Relaxed structures: Mg2TiSiO6

A uniaxial stress strained Mg2TiSiO6 along [0001]. Positive strain is tensile. The atoms and the rest of the lattice relaxed, so that the only stress is the imposed one.

Mg2TiSiO6 (R3), +1% uniaxial strain along [0001], relaxed in PBE:
{"group": "R3", "cell": {"a": 4.955, "c": 13.859}, "sites": [["Mg", "3a", 0, 0, 0.3618], ["Mg", "3a", 0, 0, 0.6449], ["O", "9b", 0.047, 0.6754, 0.9073], ["O", "9b", 0.0476, 0.3384, 0.7555], ["Si", "3a", 0, 0, 0.1528], ["Ti", "3a", 0, 0, 0.852]]}

Mg2TiSiO6 (R3), +2% uniaxial strain along [0001], relaxed in PBE:
{"group": "R3", "cell": {"a": 4.948, "c": 13.996}, "sites": [["Mg", "3a", 0, 0, 0.3616], ["Mg", "3a", 0, 0, 0.6449], ["O", "9b", 0.0469, 0.6758, 0.9071], ["O", "9b", 0.0474, 0.3385, 0.7559], ["Si", "3a", 0, 0, 0.153], ["Ti", "3a", 0, 0, 0.8514]]}

Mg2TiSiO6 (R3), +3% uniaxial strain along [0001], relaxed in PBE:
{"group": "R3", "cell": {"a": 4.941, "c": 14.134}, "sites": [["Mg", "3a", 0, 0, 0.3551], ["Mg", "3a", 0, 0, 0.6386], ["O", "9b", 0.0054, 0.3805, 0.577], ["O", "9b", 0.0095, 0.7135, 0.7598], ["Si", "3a", 0, 0, 0.8467], ["Ti", "3a", 0, 0, 0.1492]]}

Mg2TiSiO6 (R3), +3% uniaxial strain along [0001], other dimensions held, relaxed in PBE:
{"group": "R3", "cell": {"a": 4.962, "c": 14.134}, "sites": [["Mg", "3a", 0, 0, 0.3617], ["Mg", "3a", 0, 0, 0.6444], ["O", "9b", 0.0475, 0.6769, 0.9068], ["O", "9b", 0.0475, 0.3388, 0.7564], ["Si", "3a", 0, 0, 0.1533], ["Ti", "3a", 0, 0, 0.8508]]}
